Relaxed structures: HfCo2NiSi5

In HfCo2NiSi5, every Hf atom was replaced by Ti, Zr or Nb. Each began in the structure of HfCo2NiSi5, and the atoms and the lattice relaxed within its symmetry.

TiCo2NiSi5 (P3m1), relaxed in PBEsol (VASP):
{"group": "P3m1", "cell": {"a": 3.826, "c": 9.318}, "sites": [["Co", "1a", 0, 0, 0.0082], ["Co", "1c", "2/3", "1/3", 0.6577], ["Ni", "1b", "1/3", "2/3", 0.3354], ["Si", "1a", 0, 0, 0.2493], ["Si", "1a", 0, 0, 0.7471], ["Si", "1b", "1/3", "2/3", 0.0798], ["Si", "1b", "1/3", "2/3", 0.5912], ["Si", "1c", "2/3", "1/3", 0.4155], ["Ti", "1c", "2/3", "1/3", 0.9159]]}

ZrCo2NiSi5 (P3m1), relaxed in PBEsol (VASP):
{"group": "P3m1", "cell": {"a": 3.836, "c": 9.783}, "sites": [["Co", "1a", 0, 0, 0.0271], ["Co", "1c", "2/3", "1/3", 0.648], ["Ni", "1b", "1/3", "2/3", 0.3367], ["Si", "1a", 0, 0, 0.2552], ["Si", "1a", 0, 0, 0.7274], ["Si", "1b", "1/3", "2/3", 0.0954], ["Si", "1b", "1/3", "2/3", 0.5791], ["Si", "1c", "2/3", "1/3", 0.4167], ["Zr", "1c", "2/3", "1/3", 0.9145]]}

NbCo2NiSi5 (P3m1), relaxed in PBEsol (VASP):
{"group": "P3m1", "cell": {"a": 3.823, "c": 9.51}, "sites": [["Co", "1a", 0, 0, 0.01], ["Co", "1c", "2/3", "1/3", 0.6587], ["Nb", "1c", "2/3", "1/3", 0.9172], ["Ni", "1b", "1/3", "2/3", 0.3336], ["Si", "1a", 0, 0, 0.2505], ["Si", "1a", 0, 0, 0.7409], ["Si", "1b", "1/3", "2/3", 0.0878], ["Si", "1b", "1/3", "2/3", 0.5817], ["Si", "1c", "2/3", "1/3", 0.4197]]}

NbCo2NiSi5 (P3m1), held on the lattice of HfCo2NiSi5, relaxed in r2SCAN (VASP):
{"group": "P3m1", "cell": {"a": 3.845, "c": 9.698}, "sites": [["Co", "1a", 0, 0, 0.0115], ["Co", "1c", "2/3", "1/3", 0.6585], ["Nb", "1c", "2/3", "1/3", 0.9179], ["Ni", "1b", "1/3", "2/3", 0.3335], ["Si", "1a", 0, 0, 0.2493], ["Si", "1a", 0, 0, 0.7394], ["Si", "1b", "1/3", "2/3", 0.0894], ["Si", "1b", "1/3", "2/3", 0.5793], ["Si", "1c", "2/3", "1/3", 0.4213]]}

NbCo2NiSi5 (P3m1), held on the lattice of HfCo2NiSi5, relaxed in PBEsol (VASP):
{"group": "P3m1", "cell": {"a": 3.842, "c": 9.668}, "sites": [["Co", "1a", 0, 0, 0.0099], ["Co", "1c", "2/3", "1/3", 0.6595], ["Nb", "1c", "2/3", "1/3", 0.9175], ["Ni", "1b", "1/3", "2/3", 0.333], ["Si", "1a", 0, 0, 0.2487], ["Si", "1a", 0, 0, 0.7417], ["Si", "1b", "1/3", "2/3", 0.088], ["Si", "1b", "1/3", "2/3", 0.5801], ["Si", "1c", "2/3", "1/3", 0.4216]]}
